Relaxed structures: Cs2NbCl4I2

One point defect at a time was put into Cs2NbCl4I2: Nb vacancy; I vacancy. The perfect cell has 36 atoms. Its lattice was held, and the atoms relaxed.

A neutral Nb vacancy in Cs2NbCl4I2 (I4/mmm), 36-atom cell, relaxed in r2SCAN:
{"group": "I4/mmm", "cell": {"a": 11.13, "c": 20.853}, "sites": [["Cl", "8i", 0, 0.2609, 0], ["Cl", "8j", 0, 0.2135, 0.5], ["Cl", "16n", 0, 0.2871, 0.2567], ["Cs", "16m", 0.2285, 0.2285, 0.109], ["I", "4e", 0, 0, 0.1575], ["I", "4e", 0, 0, 0.3673], ["I", "8g", 0, 0.5, 0.117], ["Nb", "2b", 0, 0, 0.5], ["Nb", "4d", 0, 0.5, 0.25]]}

A neutral Nb vacancy in Cs2NbCl4I2 (I4/mmm), 36-atom cell, relaxed in PBEsol:
{"group": "I4/mmm", "cell": {"a": 10.904, "c": 20.454}, "sites": [["Cl", "8i", 0, 0.2627, 0], ["Cl", "8j", 0, 0.2169, 0.5], ["Cl", "16n", 0, 0.2845, 0.2593], ["Cs", "16m", 0.2284, 0.2284, 0.1099], ["I", "4e", 0, 0, 0.165], ["I", "4e", 0, 0, 0.3657], ["I", "8g", 0, 0.5, 0.115], ["Nb", "2b", 0, 0, 0.5], ["Nb", "4d", 0, 0.5, 0.25]]}

A neutral I vacancy in Cs2NbCl4I2 (I4/mmm), 36-atom cell, relaxed in r2SCAN:
35
Lattice="7.8704 7.8704 0 -7.8704 7.8704 0 0 -7.8704 10.4263" pbc="T T T"
Cl -1.575 1.564 0.545
Cl -6.323 6.312 0.545
I -3.949 3.938 2.357
I 3.922 3.938 2.398
Cs 0.023 4.043 2.665
Cs 3.817 7.837 2.665
Cs -3.844 7.91 2.665
Cs -0.05 11.704 2.665
I -0.014 7.873 2.822
Cl -2.223 2.212 5.138
Cl -5.675 5.664 5.138
Cl -5.666 2.221 5.187
Cl 2.197 2.213 5.17
Nb -3.949 3.938 5.191
Nb 3.922 3.938 5.22
Cl -2.232 5.655 5.187
Cl 5.646 5.663 5.17
Cl 5.64 2.219 5.261
Cl 2.203 5.657 5.261
I -0.014 7.873 7.499
I -0.014 0.003 7.587
Cs 0.021 -3.841 7.781
Cs -3.858 0.038 7.781
Cs 3.831 -0.032 7.781
Cs -0.049 3.847 7.781
I -3.949 3.938 7.994
I 3.922 3.938 8.063
Nb -0.014 7.873 10.167
Cl -6.168 1.719 10.342
Cl -1.73 6.157 10.342
Cl -1.726 -1.709 10.421
Cl 1.703 -1.714 10.415
Nb -0.014 0.003 10.412
Cl -1.73 1.72 10.415
Cl 1.699 1.715 10.421

A neutral I vacancy in Cs2NbCl4I2 (I4/mmm), 36-atom cell, relaxed in PBEsol:
35
Lattice="7.7105 7.7105 0 -7.7105 7.7105 0 0 -7.7105 10.2268" pbc="T T T"
Cl -1.569 1.558 0.495
Cl -6.169 6.158 0.495
I -3.869 3.858 2.312
I 3.842 3.858 2.336
Cs 0.011 3.96 2.624
Cs -3.766 7.738 2.624
Cs 3.74 7.689 2.624
Cs -0.038 11.467 2.624
I -0.013 7.714 2.787
Cl -2.157 2.146 5.053
Cl 2.13 2.147 5.067
Cl -5.576 2.151 5.107
Nb -3.869 3.858 5.117
Nb 3.842 3.858 5.129
Cl -5.58 5.57 5.053
Cl -2.161 5.565 5.107
Cl 5.554 5.57 5.067
Cl 5.549 2.151 5.167
Cl 2.135 5.566 5.167
I -0.013 7.714 7.281
I -0.013 0.003 7.418
Cs 0.014 -3.755 7.637
Cs -3.771 0.031 7.637
Cs 3.744 -0.025 7.637
Cs -0.041 3.761 7.637
I -3.869 3.858 7.887
I 3.842 3.858 7.932
Nb -0.013 7.714 9.915
Cl -6.033 1.694 10.147
Cl -1.705 6.022 10.147
Cl -1.715 -1.699 10.221
Cl 1.69 -1.701 10.215
Nb -0.013 0.003 10.211
Cl -1.717 1.707 10.215
Cl 1.688 1.704 10.221
